Relaxed structures: BaSrTi2O6

In BaSrTi2O6, every Sr atom was replaced by Ca, Sn or Pb. Each began in the structure of BaSrTi2O6, and the atoms and the lattice relaxed within its symmetry.

BaCaTi2O6 (P4mm), relaxed in PBE (GPAW) (doubtful):
{"group": "P4mm", "cell": {"a": 3.916, "c": 8.389}, "sites": [["Ba", "1b", 0.5, 0.5, 0.8034], ["Ca", "1b", 0.5, 0.5, 0.322], ["O", "1a", 0, 0, 0.2804], ["O", "1a", 0, 0, 0.7573], ["O", "2c", 0, 0.5, 0.0367], ["O", "2c", 0, 0.5, 0.508], ["Ti", "1a", 0, 0, 0.068], ["Ti", "1a", 0, 0, 0.5395]]}

BaPbTi2O6 (P4mm), relaxed in PBE (GPAW):
{"group": "P4mm", "cell": {"a": 3.935, "c": 8.699}, "sites": [["Ba", "1b", 0.5, 0.5, 0.8098], ["O", "1a", 0, 0, 0.2752], ["O", "1a", 0, 0, 0.7525], ["O", "2c", 0, 0.5, 0.0285], ["O", "2c", 0, 0.5, 0.5152], ["Pb", "1b", 0.5, 0.5, 0.3194], ["Ti", "1a", 0, 0, 0.069], ["Ti", "1a", 0, 0, 0.5465]]}

BaCaTi2O6 (P4mm), held on the lattice of BaSrTi2O6, relaxed in PBE (GPAW) (doubtful):
{"group": "P4mm", "cell": {"a": 3.966, "c": 8.187}, "sites": [["Ba", "1b", 0.5, 0.5, 0.7993], ["Ca", "1b", 0.5, 0.5, 0.3148], ["O", "1a", 0, 0, 0.281], ["O", "1a", 0, 0, 0.7641], ["O", "2c", 0, 0.5, 0.0389], ["O", "2c", 0, 0.5, 0.511], ["Ti", "1a", 0, 0, 0.0625], ["Ti", "1a", 0, 0, 0.5387]]}
